Relaxed structures: CsMnSb

In CsMnSb, every Cs atom was replaced by K or Rb. Each began in the structure of CsMnSb, and the atoms and the lattice relaxed within its symmetry.

CsMnSb (P4/nmm), spin-polarized, relaxed in PBE+U (VASP):
{"group": "P4/nmm", "origin": 2, "cell": {"a": 4.892, "c": 9.19}, "sites": [["Cs", "2c", 0.25, 0.25, 0.3463], ["Mn", "2a", 0.25, 0.75, 0], ["Sb", "2c", 0.25, 0.25, 0.8282]]}

CsMnSb (P4/nmm), spin-polarized, relaxed in r2SCAN (VASP):
{"group": "P4/nmm", "origin": 2, "cell": {"a": 4.769, "c": 9.104}, "sites": [["Cs", "2c", 0.25, 0.25, 0.3519], ["Mn", "2a", 0.25, 0.75, 0], ["Sb", "2c", 0.25, 0.25, 0.8342]]}

CsMnSb (P4/nmm), spin-polarized, relaxed in PBE (SIESTA):
{"group": "P4/nmm", "origin": 2, "cell": {"a": 4.741, "c": 9.065}, "sites": [["Cs", "2c", 0.25, 0.25, 0.3457], ["Mn", "2a", 0.25, 0.75, 0], ["Sb", "2c", 0.25, 0.25, 0.8363]]}

KMnSb (P4/nmm), spin-polarized, relaxed in PBEsol (Quantum ESPRESSO):
{"group": "P4/nmm", "origin": 2, "cell": {"a": 4.488, "c": 8.134}, "sites": [["K", "2c", 0.25, 0.25, 0.348], ["Mn", "2a", 0.25, 0.75, 0], ["Sb", "2c", 0.25, 0.25, 0.8132]]}

KMnSb (P4/nmm), spin-polarized, relaxed in PBE+U (VASP):
{"group": "P4/nmm", "origin": 2, "cell": {"a": 4.764, "c": 8.319}, "sites": [["K", "2c", 0.25, 0.25, 0.3483], ["Mn", "2a", 0.25, 0.75, 0], ["Sb", "2c", 0.25, 0.25, 0.8027]]}

KMnSb (P4/nmm), spin-polarized, relaxed in r2SCAN (VASP):
{"group": "P4/nmm", "origin": 2, "cell": {"a": 4.663, "c": 8.179}, "sites": [["K", "2c", 0.25, 0.25, 0.3477], ["Mn", "2a", 0.25, 0.75, 0], ["Sb", "2c", 0.25, 0.25, 0.8088]]}

KMnSb (P4/nmm), spin-polarized, relaxed in PBE (SIESTA):
{"group": "P4/nmm", "origin": 2, "cell": {"a": 4.61, "c": 8.197}, "sites": [["K", "2c", 0.25, 0.25, 0.3474], ["Mn", "2a", 0.25, 0.75, 0], ["Sb", "2c", 0.25, 0.25, 0.8105]]}

RbMnSb (P4/nmm), spin-polarized, relaxed in PBEsol (Quantum ESPRESSO):
{"group": "P4/nmm", "origin": 2, "cell": {"a": 4.562, "c": 8.522}, "sites": [["Mn", "2a", 0.25, 0.75, 0], ["Rb", "2c", 0.25, 0.25, 0.3481], ["Sb", "2c", 0.25, 0.25, 0.8254]]}

RbMnSb (P4/nmm), spin-polarized, relaxed in PBE+U (VASP):
{"group": "P4/nmm", "origin": 2, "cell": {"a": 4.838, "c": 8.677}, "sites": [["Mn", "2a", 0.25, 0.75, 0], ["Rb", "2c", 0.25, 0.25, 0.3477], ["Sb", "2c", 0.25, 0.25, 0.8147]]}

RbMnSb (P4/nmm), spin-polarized, relaxed in r2SCAN (VASP):
{"group": "P4/nmm", "origin": 2, "cell": {"a": 4.727, "c": 8.613}, "sites": [["Mn", "2a", 0.25, 0.75, 0], ["Rb", "2c", 0.25, 0.25, 0.3483], ["Sb", "2c", 0.25, 0.25, 0.8217]]}

RbMnSb (P4/nmm), spin-polarized, relaxed in PBE (SIESTA):
{"group": "P4/nmm", "origin": 2, "cell": {"a": 4.687, "c": 8.598}, "sites": [["Mn", "2a", 0.25, 0.75, 0], ["Rb", "2c", 0.25, 0.25, 0.3466], ["Sb", "2c", 0.25, 0.25, 0.8237]]}

RbMnSb (P4/nmm), held on the lattice of CsMnSb, spin-polarized, relaxed in PBEsol (Quantum ESPRESSO) (doubtful):
{"group": "P4/nmm", "origin": 2, "cell": {"a": 4.577, "c": 9.027}, "sites": [["Mn", "2a", 0.25, 0.75, 0], ["Rb", "2c", 0.25, 0.25, 0.3331], ["Sb", "2c", 0.25, 0.25, 0.8347]]}

RbMnSb (P4/nmm), held on the lattice of CsMnSb, spin-polarized, relaxed in PBE+U (VASP):
{"group": "P4/nmm", "origin": 2, "cell": {"a": 4.893, "c": 9.193}, "sites": [["Mn", "2a", 0.25, 0.75, 0], ["Rb", "2c", 0.25, 0.25, 0.3314], ["Sb", "2c", 0.25, 0.25, 0.8251]]}

RbMnSb (P4/nmm), held on the lattice of CsMnSb, spin-polarized, relaxed in r2SCAN (VASP):
{"group": "P4/nmm", "origin": 2, "cell": {"a": 4.769, "c": 9.106}, "sites": [["Mn", "2a", 0.25, 0.75, 0], ["Rb", "2c", 0.25, 0.25, 0.3326], ["Sb", "2c", 0.25, 0.25, 0.831]]}

RbMnSb (P4/nmm), held on the lattice of CsMnSb, spin-polarized, relaxed in PBE (SIESTA):
{"group": "P4/nmm", "origin": 2, "cell": {"a": 4.741, "c": 9.066}, "sites": [["Mn", "2a", 0.25, 0.75, 0], ["Rb", "2c", 0.25, 0.25, 0.331], ["Sb", "2c", 0.25, 0.25, 0.8327]]}
